Computed properties of Mg3Y3Hg3Tl2In (Imm2)

This crystal was modelled from MgYHgTl (F-43m) by replacing 33.3% of the Tl by In in an ordered pattern.

How was it computed?
GPAW relaxed the cell in PBEsol, with GPAW's PBE PAW data sets, plane waves to 550 eV, Gaussian smearing of 0.1 eV. A copy was also relaxed with the machine-learned potential PET-MAD-S 1.6 and r2SCAN (VASP).

Computing times, on virtual CPUs of a shared Intel Xeon server
Method | k-points | One run
PBEsol (GPAW) | 6×6×6 | 4.1 min on 8 CPUs
r2SCAN (VASP) | 6×6×6 | not given
MVS (VASP) | 6×6×6 | not given
HSE06 (VASP) | 4×4×4 | not given
HSEsol (VASP) | 4×4×4 | not given
PET-MAD-S 1.6 | n/a | under 1 s on 1 CPU
One run is the wall time to compute the 12-atom cell from scratch, at fixed geometry with those k-points, plus any analysis of its bands, orbitals and charges, which differs between methods.

The density of states is a broadened average over interpolated bands, and can be 20% or more from the value at the Fermi level itself.

Where are the atoms?
The crystal is orthorhombic, Imm2 (No. 44), with a = 5.084 Å, b = 15.185 Å, c = 7.196 Å. Its sites are Mg 2a (0, 0, 0.498), 4d (0, 0.3340, 0.500); Y 2a (0, 0, 0.998), 4d (0, 0.3323, 0.001); Hg 2b (0, 1/2, 0.250), 4d (0, 0.1648, 0.253); In 2b (1/2, 0, 0.249); Tl 4d (0, 0.1666, 0.748).

What is known of its stability?
At 0 K, PET-MAD-S 1.6 finds no imaginary vibration in a supercell of 24 atoms.

What does the calculation predict?
Property | PBEsol | PET-MAD-S 1.6 | r2SCAN
Formation energy (eV/atom) | −0.456 | −0.422 | −0.432
Volume per atom (Å³) | 23.15 | 23.70 | 23.83
Bulk modulus (GPa) | n/a | 57 | n/a
Density of states within 0.4 eV of E_F (states/eV per atom) | 0.33 | n/a | 0.31

It has no band gap in PBEsol.